Relaxed structures: In5PSb4

In In5PSb4 at 3 GPa, every Sb atom was replaced by As or Bi. Each began in the structure of In5PSb4, and the atoms and the lattice relaxed at 3 GPa within its symmetry.

In5PSb4 (I-4), at 3 GPa, relaxed in BEEF-vdW (VASP):
{"group": "I-4", "cell": {"a": 10.103, "c": 6.408}, "sites": [["In", "2d", 0, 0.5, 0.75], ["In", "8g", 0.0935, 0.1878, 0.2734], ["P", "2b", 0, 0, 0.5], ["Sb", "8g", 0.1001, 0.7061, 0.0007]]}

In5PAs4 (I-4), at 3 GPa, relaxed in r2SCAN (VASP):
{"group": "I-4", "cell": {"a": 9.45, "c": 5.977}, "sites": [["As", "8g", 0.1001, 0.7018, 0.0002], ["In", "2d", 0, 0.5, 0.75], ["In", "8g", 0.0979, 0.1962, 0.2572], ["P", "2b", 0, 0, 0.5]]}

In5PAs4 (I-4), at 3 GPa, relaxed in PBEsol (GPAW):
{"group": "I-4", "cell": {"a": 9.396, "c": 5.942}, "sites": [["As", "8g", 0.1, 0.7019, 0.0002], ["In", "2d", 0, 0.5, 0.75], ["In", "8g", 0.0979, 0.1961, 0.2575], ["P", "2b", 0, 0, 0.5]]}

In5PAs4 (I-4), at 3 GPa, relaxed in BEEF-vdW (VASP):
{"group": "I-4", "cell": {"a": 9.593, "c": 6.071}, "sites": [["As", "8g", 0.1, 0.702, 0.0003], ["In", "2d", 0, 0.5, 0.75], ["In", "8g", 0.0978, 0.1957, 0.2581], ["P", "2b", 0, 0, 0.5]]}

In5PBi4 (I-4), at 3 GPa, relaxed in r2SCAN (VASP):
{"group": "I-4", "cell": {"a": 10.162, "c": 6.458}, "sites": [["Bi", "8g", 0.0991, 0.7078, 0.0023], ["In", "2d", 0, 0.5, 0.75], ["In", "8g", 0.0934, 0.1846, 0.28], ["P", "2b", 0, 0, 0.5]]}

In5PBi4 (I-4), at 3 GPa, relaxed in PBEsol (GPAW):
{"group": "I-4", "cell": {"a": 10.077, "c": 6.411}, "sites": [["Bi", "8g", 0.0984, 0.7082, 0.0026], ["In", "2d", 0, 0.5, 0.75], ["In", "8g", 0.0939, 0.1847, 0.281], ["P", "2b", 0, 0, 0.5]]}

In5PBi4 (I-4), at 3 GPa, relaxed in BEEF-vdW (VASP):
{"group": "I-4", "cell": {"a": 10.333, "c": 6.582}, "sites": [["Bi", "8g", 0.0981, 0.7085, 0.0031], ["In", "2d", 0, 0.5, 0.75], ["In", "8g", 0.0944, 0.1837, 0.2825], ["P", "2b", 0, 0, 0.5]]}
